Relaxed structures: Y2BiO2

In Y2BiO2, every O atom was replaced by C, N or S. Each began in the structure of Y2BiO2, and the atoms and the lattice relaxed within its symmetry.

Y2BiO2 (I4/mmm), relaxed in rMS-RPBEl (VASP):
{"group": "I4/mmm", "cell": {"a": 3.888, "c": 13.601}, "sites": [["Bi", "2a", 0, 0, 0], ["O", "4d", 0, 0.5, 0.25], ["Y", "4e", 0, 0, 0.331]]}

Y2BiO2 (I4/mmm), relaxed in HSE06 (our DFT code):
{"group": "I4/mmm", "cell": {"a": 3.86, "c": 13.505}, "sites": [["Bi", "2a", 0, 0, 0], ["O", "4d", 0, 0.5, 0.25], ["Y", "4e", 0, 0, 0.3308]]}

Y2BiO2 (I4/mmm), relaxed in WC (SIESTA):
{"group": "I4/mmm", "cell": {"a": 3.845, "c": 13.362}, "sites": [["Bi", "2a", 0, 0, 0], ["O", "4d", 0, 0.5, 0.25], ["Y", "4e", 0, 0, 0.3325]]}

Y2BiC2 (I4/mmm), unstable to distortion according to a learned potential, relaxed in PBEsol (our DFT code):
{"group": "I4/mmm", "cell": {"a": 3.581, "c": 15.514}, "sites": [["Bi", "2a", 0, 0, 0], ["C", "4d", 0, 0.5, 0.25], ["Y", "4e", 0, 0, 0.3476]]}

Y2BiC2 (I4/mmm), unstable to distortion according to a learned potential, relaxed in rMS-RPBEl (VASP):
{"group": "I4/mmm", "cell": {"a": 3.64, "c": 15.75}, "sites": [["Bi", "2a", 0, 0, 0], ["C", "4d", 0, 0.5, 0.25], ["Y", "4e", 0, 0, 0.3472]]}

Y2BiC2 (I4/mmm), unstable to distortion according to a learned potential, relaxed in HSE06 (our DFT code):
{"group": "I4/mmm", "cell": {"a": 3.612, "c": 15.706}, "sites": [["Bi", "2a", 0, 0, 0], ["C", "4d", 0, 0.5, 0.25], ["Y", "4e", 0, 0, 0.3466]]}

Y2BiC2 (I4/mmm), unstable to distortion according to a learned potential, relaxed in WC (SIESTA):
{"group": "I4/mmm", "cell": {"a": 3.595, "c": 15.494}, "sites": [["Bi", "2a", 0, 0, 0], ["C", "4d", 0, 0.5, 0.25], ["Y", "4e", 0, 0, 0.348]]}

Y2BiN2 (I4/mmm), unstable to distortion according to a learned potential, relaxed in PBEsol (our DFT code):
{"group": "I4/mmm", "cell": {"a": 3.912, "c": 13.95}, "sites": [["Bi", "2a", 0, 0, 0], ["N", "4d", 0, 0.5, 0.25], ["Y", "4e", 0, 0, 0.3245]]}

Y2BiN2 (I4/mmm), unstable to distortion according to a learned potential, relaxed in rMS-RPBEl (VASP):
{"group": "I4/mmm", "cell": {"a": 3.959, "c": 14.534}, "sites": [["Bi", "2a", 0, 0, 0], ["N", "4d", 0, 0.5, 0.25], ["Y", "4e", 0, 0, 0.3218]]}

Y2BiN2 (I4/mmm), unstable to distortion according to a learned potential, relaxed in HSE06 (our DFT code):
{"group": "I4/mmm", "cell": {"a": 3.965, "c": 14.432}, "sites": [["Bi", "2a", 0, 0, 0], ["N", "4d", 0, 0.5, 0.25], ["Y", "4e", 0, 0, 0.3193]]}

Y2BiS2 (I4/mmm), unstable to distortion according to a learned potential, relaxed in PBEsol (our DFT code):
{"group": "I4/mmm", "cell": {"a": 4.405, "c": 13.755}, "sites": [["Bi", "2a", 0, 0, 0], ["S", "4d", 0, 0.5, 0.25], ["Y", "4e", 0, 0, 0.3544]]}

Y2BiS2 (I4/mmm), unstable to distortion according to a learned potential, relaxed in rMS-RPBEl (VASP):
{"group": "I4/mmm", "cell": {"a": 4.505, "c": 14.177}, "sites": [["Bi", "2a", 0, 0, 0], ["S", "4d", 0, 0.5, 0.25], ["Y", "4e", 0, 0, 0.3504]]}

Y2BiS2 (I4/mmm), unstable to distortion according to a learned potential, relaxed in HSE06 (our DFT code):
{"group": "I4/mmm", "cell": {"a": 4.452, "c": 14.328}, "sites": [["Bi", "2a", 0, 0, 0], ["S", "4d", 0, 0.5, 0.25], ["Y", "4e", 0, 0, 0.3494]]}

Y2BiS2 (I4/mmm), unstable to distortion according to a learned potential, relaxed in WC (SIESTA):
{"group": "I4/mmm", "cell": {"a": 4.432, "c": 13.536}, "sites": [["Bi", "2a", 0, 0, 0], ["S", "4d", 0, 0.5, 0.25], ["Y", "4e", 0, 0, 0.3557]]}

Y2BiC2 (I4/mmm), held on the lattice of Y2BiO2, relaxed in r2SCAN (our DFT code):
{"group": "I4/mmm", "cell": {"a": 3.869, "c": 13.491}, "sites": [["Bi", "2a", 0, 0, 0], ["C", "4d", 0, 0.5, 0.25], ["Y", "4e", 0, 0, 0.3491]]}

Y2BiC2 (I4/mmm), held on the lattice of Y2BiO2, relaxed in PBEsol (our DFT code):
{"group": "I4/mmm", "cell": {"a": 3.837, "c": 13.35}, "sites": [["Bi", "2a", 0, 0, 0], ["C", "4d", 0, 0.5, 0.25], ["Y", "4e", 0, 0, 0.3481]]}

Y2BiC2 (I4/mmm), held on the lattice of Y2BiO2, relaxed in rMS-RPBEl (VASP):
{"group": "I4/mmm", "cell": {"a": 3.888, "c": 13.601}, "sites": [["Bi", "2a", 0, 0, 0], ["C", "4d", 0, 0.5, 0.25], ["Y", "4e", 0, 0, 0.3488]]}

Y2BiC2 (I4/mmm), held on the lattice of Y2BiO2, relaxed in HSE06 (our DFT code):
{"group": "I4/mmm", "cell": {"a": 3.86, "c": 13.505}, "sites": [["Bi", "2a", 0, 0, 0], ["C", "4d", 0, 0.5, 0.25], ["Y", "4e", 0, 0, 0.35]]}

Y2BiC2 (I4/mmm), held on the lattice of Y2BiO2, relaxed in WC (SIESTA):
{"group": "I4/mmm", "cell": {"a": 3.845, "c": 13.363}, "sites": [["Bi", "2a", 0, 0, 0], ["C", "4d", 0, 0.5, 0.25], ["Y", "4e", 0, 0, 0.3483]]}
